Relaxed structures: KTlBa2Br6

In KTlBa2Br6, every K atom was replaced by Na, Rb or Cs. Each began in the structure of KTlBa2Br6, and the atoms and the lattice relaxed within its symmetry.

KTlBa2Br6 (R3), relaxed in r2SCAN (our DFT code):
{"group": "R3", "cell": {"a": 8.338, "c": 21.381}, "sites": [["Ba", "3a", 0, 0, 0.2853], ["Ba", "3a", 0, 0, 0.7843], ["Br", "9b", 0.0117, 0.2989, 0.3857], ["Br", "9b", 0.0198, 0.72, 0.8851], ["K", "3a", 0, 0, 0.9938], ["Tl", "3a", 0, 0, 0.4943]]}

KTlBa2Br6 (R3), relaxed in r2SCAN-L (VASP):
{"group": "R3", "cell": {"a": 8.313, "c": 21.172}, "sites": [["Ba", "3a", 0, 0, 0.2166], ["Ba", "3a", 0, 0, 0.7149], ["Br", "9b", 0.0457, 0.3677, 0.2811], ["Br", "9b", 0.0554, 0.6887, 0.7818], ["K", "3a", 0, 0, 0.0058], ["Tl", "3a", 0, 0, 0.5041]]}

KTlBa2Br6 (R3), relaxed in WC (SIESTA):
{"group": "R3", "cell": {"a": 8.303, "c": 20.767}, "sites": [["Ba", "3a", 0, 0, 0.2187], ["Ba", "3a", 0, 0, 0.7184], ["Br", "9b", 0.0522, 0.3744, 0.2804], ["Br", "9b", 0.0556, 0.6831, 0.7814], ["K", "3a", 0, 0, 0.003], ["Tl", "3a", 0, 0, 0.5042]]}

NaTlBa2Br6 (R3), relaxed in PBEsol (our DFT code):
{"group": "R3", "cell": {"a": 7.998, "c": 20.84}, "sites": [["Ba", "3a", 0, 0, 0.2864], ["Ba", "3a", 0, 0, 0.781], ["Br", "9b", 0.0041, 0.7182, 0.8895], ["Br", "9b", 0.0367, 0.3475, 0.0522], ["Na", "3a", 0, 0, 0.9856], ["Tl", "3a", 0, 0, 0.4918]]}

NaTlBa2Br6 (R3), relaxed in r2SCAN-L (VASP):
{"group": "R3", "cell": {"a": 8.049, "c": 21.085}, "sites": [["Ba", "3a", 0, 0, 0.288], ["Ba", "3a", 0, 0, 0.7807], ["Br", "9b", 0.0072, 0.72, 0.8898], ["Br", "9b", 0.0332, 0.3408, 0.0516], ["Na", "3a", 0, 0, 0.9844], ["Tl", "3a", 0, 0, 0.4928]]}

NaTlBa2Br6 (R3), relaxed in WC (SIESTA):
{"group": "R3", "cell": {"a": 8.088, "c": 20.515}, "sites": [["Ba", "3a", 0, 0, 0.2828], ["Ba", "3a", 0, 0, 0.7778], ["Br", "9b", 0.0028, 0.7215, 0.8897], ["Br", "9b", 0.0425, 0.3525, 0.0528], ["Na", "3a", 0, 0, 0.9877], ["Tl", "3a", 0, 0, 0.4943]]}

RbTlBa2Br6 (R3), relaxed in PBEsol (our DFT code):
{"group": "R3", "cell": {"a": 8.316, "c": 21.158}, "sites": [["Ba", "3a", 0, 0, 0.2139], ["Ba", "3a", 0, 0, 0.7166], ["Br", "9b", 0.0522, 0.689, 0.7831], ["Br", "9b", 0.066, 0.3683, 0.2811], ["Rb", "3a", 0, 0, 0.9999], ["Tl", "3a", 0, 0, 0.507]]}

RbTlBa2Br6 (R3), relaxed in r2SCAN-L (VASP):
{"group": "R3", "cell": {"a": 8.418, "c": 21.198}, "sites": [["Ba", "3a", 0, 0, 0.2149], ["Ba", "3a", 0, 0, 0.7161], ["Br", "9b", 0.055, 0.6933, 0.7835], ["Br", "9b", 0.0625, 0.3661, 0.2816], ["Rb", "3a", 0, 0, 0.9997], ["Tl", "3a", 0, 0, 0.504]]}

RbTlBa2Br6 (R3), relaxed in WC (SIESTA):
{"group": "R3", "cell": {"a": 8.393, "c": 20.889}, "sites": [["Ba", "3a", 0, 0, 0.281], ["Ba", "3a", 0, 0, 0.7832], ["Br", "9b", 0.0215, 0.7218, 0.8834], ["Br", "9b", 0.0285, 0.2941, 0.3859], ["Rb", "3a", 0, 0, 0.0023], ["Tl", "3a", 0, 0, 0.4956]]}

CsTlBa2Br6 (R3), relaxed in PBEsol (our DFT code):
{"group": "R3", "cell": {"a": 8.412, "c": 21.254}, "sites": [["Ba", "3a", 0, 0, 0.2115], ["Ba", "3a", 0, 0, 0.7178], ["Br", "9b", 0.0515, 0.694, 0.785], ["Br", "9b", 0.0866, 0.3653, 0.282], ["Cs", "3a", 0, 0, 0.9918], ["Tl", "3a", 0, 0, 0.508]]}

CsTlBa2Br6 (R3), relaxed in r2SCAN-L (VASP):
{"group": "R3", "cell": {"a": 8.537, "c": 21.231}, "sites": [["Ba", "3a", 0, 0, 0.2823], ["Ba", "3a", 0, 0, 0.7878], ["Br", "9b", 0.0219, 0.6343, 0.5475], ["Br", "9b", 0.0295, 0.4195, 0.0505], ["Cs", "3a", 0, 0, 0.011], ["Tl", "3a", 0, 0, 0.4952]]}

CsTlBa2Br6 (R3), relaxed in WC (SIESTA):
{"group": "R3", "cell": {"a": 8.478, "c": 21.034}, "sites": [["Ba", "3a", 0, 0, 0.2143], ["Ba", "3a", 0, 0, 0.7196], ["Br", "9b", 0.0545, 0.6931, 0.785], ["Br", "9b", 0.0863, 0.3695, 0.2817], ["Cs", "3a", 0, 0, 0.9904], ["Tl", "3a", 0, 0, 0.5054]]}

RbTlBa2Br6 (R3), held on the lattice of KTlBa2Br6, relaxed in r2SCAN (our DFT code):
{"group": "R3", "cell": {"a": 8.338, "c": 21.381}, "sites": [["Ba", "3a", 0, 0, 0.2837], ["Ba", "3a", 0, 0, 0.7857], ["Br", "9b", 0.0216, 0.7179, 0.8836], ["Br", "9b", 0.0286, 0.2999, 0.3852], ["Rb", "3a", 0, 0, 0.9996], ["Tl", "3a", 0, 0, 0.4945]]}

RbTlBa2Br6 (R3), held on the lattice of KTlBa2Br6, relaxed in PBEsol (our DFT code):
{"group": "R3", "cell": {"a": 8.222, "c": 21.068}, "sites": [["Ba", "3a", 0, 0, 0.2145], ["Ba", "3a", 0, 0, 0.7172], ["Br", "9b", 0.0504, 0.6854, 0.7827], ["Br", "9b", 0.0642, 0.3689, 0.2812], ["Rb", "3a", 0, 0, 0.9999], ["Tl", "3a", 0, 0, 0.5064]]}

RbTlBa2Br6 (R3), held on the lattice of KTlBa2Br6, relaxed in r2SCAN-L (VASP):
{"group": "R3", "cell": {"a": 8.314, "c": 21.169}, "sites": [["Ba", "3a", 0, 0, 0.2837], ["Ba", "3a", 0, 0, 0.7846], ["Br", "9b", 0.0244, 0.7206, 0.8834], ["Br", "9b", 0.0266, 0.2995, 0.3852], ["Rb", "3a", 0, 0, 0.9996], ["Tl", "3a", 0, 0, 0.4964]]}

RbTlBa2Br6 (R3), held on the lattice of KTlBa2Br6, relaxed in WC (SIESTA):
{"group": "R3", "cell": {"a": 8.305, "c": 20.76}, "sites": [["Ba", "3a", 0, 0, 0.2801], ["Ba", "3a", 0, 0, 0.7822], ["Br", "9b", 0.0183, 0.7209, 0.8838], ["Br", "9b", 0.0256, 0.2927, 0.3858], ["Rb", "3a", 0, 0, 0.0025], ["Tl", "3a", 0, 0, 0.4965]]}
